Crystal record: SbY3O6 (R3)

SbY3O6 was modelled from BiIn3O6 (R3; itself made from In2O3 by substitution) by replacing Bi by Sb, then replacing In by Y.

PBEsol: plane-wave DFT (VASP), gave the structure
HSE06@PBE: hybrid DFT (GPAW), at the PBEsol geometry
SevenNet-l3i5+D3(BJ): machine-learned potential, relaxed for itself
rSCAN: meta-GGA DFT (VASP), at the PBEsol geometry

Computing times, on virtual CPUs of a shared server
Method | k-points | One run
PBEsol (VASP) | 5×5×5 | not given
rSCAN (VASP) | 5×5×5 | not given
HSE06@PBE (GPAW) | 3×3×3 | 2.9 min on 4 CPUs
SevenNet-l3i5+D3(BJ) | n/a | under 1 s on 1 CPU
One run is the wall time to compute the 10-atom cell from scratch, at fixed geometry with those k-points, plus any analysis of its bands, orbitals and charges, which differs between methods.

The HSE06@PBE k-mesh misses a band edge, which was reached by a step of 0.27 eV along the PBEsol bands.

The crystal is trigonal, R3 (No. 146, hexagonal axes), with a = 5.840 Å, c = 14.680 Å. Its sites are O 9b (0.3750, 0.3057, 0.0823), 9b (0.2855, 0.0058, 0.2539); Y 3a (0, 0, 0.6415), 3a (0, 0, 0.8581), 3a (0, 0, 0.1375); Sb 3a (0, 0, 0.3544). Y has 6 O at 2.17 to 2.38 Å; Sb has 6 O at 2.21 to 2.41 Å.

At 0 K, SevenNet-l3i5+D3(BJ) finds no imaginary vibration in a supercell of 80 atoms.

Band gap (eV): PBEsol gives 2.99, HSE06@PBE gives 4.12, rSCAN gives 3.31
Formation energy (eV/atom): PBEsol gives −3.026, SevenNet-l3i5+D3(BJ) gives −2.964
Volume per atom (Å³): PBEsol gives 14.45, SevenNet-l3i5+D3(BJ) gives 14.82
Bulk modulus (GPa): SevenNet-l3i5+D3(BJ) gives 98
Harmonic-mean hole mass (m_e): PBEsol gives 2.24

In PBEsol the gap is direct; the valence edge is mainly O p.